Relaxed structures: CuAg2O

In CuAg2O, every O atom was replaced by N or Se. Each began in the structure of CuAg2O, and the atoms and the lattice relaxed within its symmetry.

CuAg2O (C2/m), relaxed in LDA+U (our DFT code):
{"group": "C2/m", "cell": {"a": 4.809, "b": 9.034, "c": 4.76, "beta": 96.36}, "sites": [["Ag", "8j", 0.1543, 0.1513, 0.2829], ["Cu", "4i", 0.1719, 0.5, 0.2782], ["O", "4g", 0, 0.346, 0]]}

CuAg2N (C2/m), relaxed in PBEsol (VASP):
{"group": "C2/m", "cell": {"a": 4.993, "b": 8.993, "c": 4.73, "beta": 95.92}, "sites": [["Ag", "8j", 0.1554, 0.1529, 0.2788], ["Cu", "4i", 0.1841, 0.5, 0.2485], ["N", "4g", 0, 0.3529, 0]]}

CuAg2N (C2/m), relaxed in LDA+U (our DFT code):
{"group": "C2/m", "cell": {"a": 4.925, "b": 8.84, "c": 4.683, "beta": 94.61}, "sites": [["Ag", "8j", 0.1553, 0.1525, 0.2763], ["Cu", "4i", 0.1809, 0.5, 0.2623], ["N", "4g", 0, 0.3473, 0]]}

CuAg2Se (C2/m), relaxed in PBEsol (VASP):
{"group": "C2/m", "cell": {"a": 5.774, "b": 11.995, "c": 4.366, "beta": 113.93}, "sites": [["Ag", "8j", 0.1805, 0.1266, 0.3401], ["Cu", "4i", 0.2294, 0, 0.8648], ["Se", "4g", 0, 0.3363, 0]]}

CuAg2Se (C2/m), relaxed in LDA+U (our DFT code):
{"group": "C2/m", "cell": {"a": 6.046, "b": 11.368, "c": 4.21, "beta": 112.5}, "sites": [["Ag", "8j", 0.178, 0.1351, 0.3359], ["Cu", "4i", 0.197, 0, 0.8445], ["Se", "4g", 0, 0.3424, 0]]}

CuAg2N (C2/m), held on the lattice of CuAg2O, relaxed in r2SCAN (our DFT code):
{"group": "C2/m", "cell": {"a": 4.938, "b": 9.303, "c": 4.822, "beta": 97.81}, "sites": [["Ag", "8j", 0.1583, 0.1517, 0.2829], ["Cu", "4i", 0.1882, 0.5, 0.2408], ["N", "4g", 0, 0.3569, 0]]}

CuAg2N (C2/m), held on the lattice of CuAg2O, relaxed in PBEsol (VASP):
{"group": "C2/m", "cell": {"a": 4.855, "b": 9.153, "c": 4.84, "beta": 97.57}, "sites": [["Ag", "8j", 0.1564, 0.1524, 0.2805], ["Cu", "4i", 0.1783, 0.5, 0.2498], ["N", "4g", 0, 0.3521, 0]]}

CuAg2N (C2/m), held on the lattice of CuAg2O, relaxed in LDA+U (our DFT code):
{"group": "C2/m", "cell": {"a": 4.809, "b": 9.036, "c": 4.759, "beta": 96.34}, "sites": [["Ag", "8j", 0.1561, 0.1508, 0.2782], ["Cu", "4i", 0.1729, 0.5, 0.2594], ["N", "4g", 0, 0.3427, 0]]}
